Relaxed structures: BiSbTe3

Sheets with different numbers of (100) layers were taken from layered BiSbTe3, stacked as in the bulk. Indices refer to the conventional cell of the ordered crystal (C2/m). On the hexagonal axes of the simpler crystal in which Sb and Bi aren't told apart, (100) is of the type {0001}. Each sheet stands free in vacuum, and its atoms and in-plane lattice relaxed.

BiSbTe3 (C2/m), relaxed in PBE+D3(BJ) (GPAW):
{"group": "C2/m", "cell": {"a": 20.157, "b": 4.32, "c": 7.492, "beta": 97.1}, "sites": [["Bi", "4i", 0.1529, 0, 0.5499], ["Sb", "4i", 0.1482, 0.5, 0.0512], ["Te", "4i", 0.0637, 0.5, 0.3492], ["Te", "4i", 0.0652, 0, 0.8603], ["Te", "4i", 0.2488, 0, 0.2414]]}

A sheet of BiSbTe3 (C2/m), 1 layer, relaxed in PBE+D3(BJ) (GPAW):
10
Lattice="4.2823 0 0 0 7.429 0 0 0 20.4572" pbc="T T F"
Te 0 1.184 6.49
Te 2.141 4.999 6.48
Sb 2.141 7.407 8.166
Bi 0 3.717 8.263
Te 0 6.247 10.199
Te 2.141 2.416 10.258
Bi 2.141 4.946 12.194
Sb 0 1.256 12.291
Te 2.141 0.05 13.968
Te 0 3.664 13.978

A sheet of BiSbTe3 (C2/m), 2 layers, relaxed in PBE+D3(BJ) (GPAW):
20
Lattice="4.2969 0 0 0 7.4564 0 0 0 30.4602" pbc="T T F"
Te 2.148 5.023 6.449
Te 0 1.19 6.457
Sb 2.148 7.443 8.125
Bi 0 3.735 8.219
Te 2.148 2.423 10.209
Te 0 6.27 10.155
Bi 2.148 4.962 12.132
Sb 0 1.259 12.231
Te 2.148 0.035 13.904
Te 0 3.687 13.933
Te 0 6.247 16.527
Te 2.148 2.442 16.557
Sb 0 1.218 18.229
Bi 2.148 4.971 18.328
Te 2.148 0.054 20.251
Te 0 3.663 20.305
Bi 0 6.198 22.241
Sb 2.148 2.491 22.335
Te 0 1.287 24.004
Te 2.148 4.91 24.012
